PuAl2 (Cmmm)

PuAl2 was derived from PuGa2 (P6/mmm) by replacing Ga by Al.

How was it computed?
We optimised the atoms and lattice with plane-wave PBEsol in our DFT code, keeping the symmetry. We then ran the hybrid HISS (our DFT code) on the result.

Computing times, on virtual CPUs of a shared AMD EPYC server
Method | k-points | One run
PBEsol (our DFT code) | 9×9×9 | 2 min on 1 CPU
MS1 (VASP) | 9×9×9 | not given
r2SCAN (VASP) | 9×9×9 | not given
HISS (our DFT code) | 7×7×7 | 4.8 min on 16 CPUs
One run is the wall time to compute the 6-atom cell from scratch, at fixed geometry with those k-points, plus any analysis of its bands, orbitals and charges, which differs between methods.

To within 0.02 Å, the relaxed crystal has the higher symmetry P6/mmm. In a test of crystals so near a higher symmetry, about one in twenty had stopped over 1 meV per atom short of its minimum. Several 5f metals to which DFT gives moments, such as δ-Pu and UAl2, really have no magnetic order. Spin-orbit coupling is strong in a 5f shell, and a method leaves it out unless its name or settings say otherwise. Spin-orbit coupling splits 5f bands by about 1 eV, so the gaps, masses and densities of states of a method without it are rough. Energies that count from Pu use its fcc form with parallel spins, and not the stable α phase. PBEsol: Without a Hubbard U, the 5f levels lie too near the Fermi level, and PBEsol's volumes for magnetic 5f compounds are typically 4 to 5% below the measured ones. HISS: A partly filled 5f shell can settle in one of several states, which need not be the lowest, nor the same in every cell. HISS tends to make a metal's bands too wide and its moments too large, so a GGA is often nearer to measurement. HISS is a doubly range-separated hybrid on PBE, with exact exchange only at middle range. The density of states is a broadened average over interpolated bands, and can be 20% or more from the value at the Fermi level itself. Bulk PuAl2 was computed with one antiparallel order, which can lower its symmetry. At its relaxed geometry under PBEsol, the parallel order ends about 190 meV per magnetic atom higher, and no other order was tried. A review of the runs doubts the density of states from PBEsol (our DFT code) and MS1 (VASP), as the average over energy may be far from the value at the Fermi level itself, and can even change the other way.

Where are the atoms?
data_PuAl2
_symmetry_space_group_name_H-M 'Cmmm'
_symmetry_Int_Tables_number 65
_cell_length_a 4.655
_cell_length_b 8.087
_cell_length_c 2.9
_cell_angle_alpha 90
_cell_angle_beta 90
_cell_angle_gamma 90
loop_
_atom_site_label
_atom_site_fract_x
_atom_site_fract_y
_atom_site_fract_z
Al1 0 0.3323 0.5
Pu1 0 0 0

What does the calculation predict?
Formation energy (eV/atom): PBEsol gives −0.448
Volume per atom (Å³): PBEsol gives 18.20
Density of states within 0.4 eV of E_F (states/eV per atom): PBEsol gives 1.79, HISS gives 0.29

It has no band gap in PBEsol, and the states at the Fermi level are mainly Pu f. It has none in HISS either. The machine-learned potential PET-OMat-S disagrees on the volume per atom, giving 20.36 Å³. The hybrid HSE06 in our DFT code has no result, as it relaxes the crystal to another structure.

What has been measured?
A sample of this composition has been made, with a cell that fits Fd-3m (quoted by Ellinger et al., 1968).

What is known of its stability?
At 0 K, the machine-learned potential PET-OMat-S finds no imaginary vibration in a supercell of 48 atoms.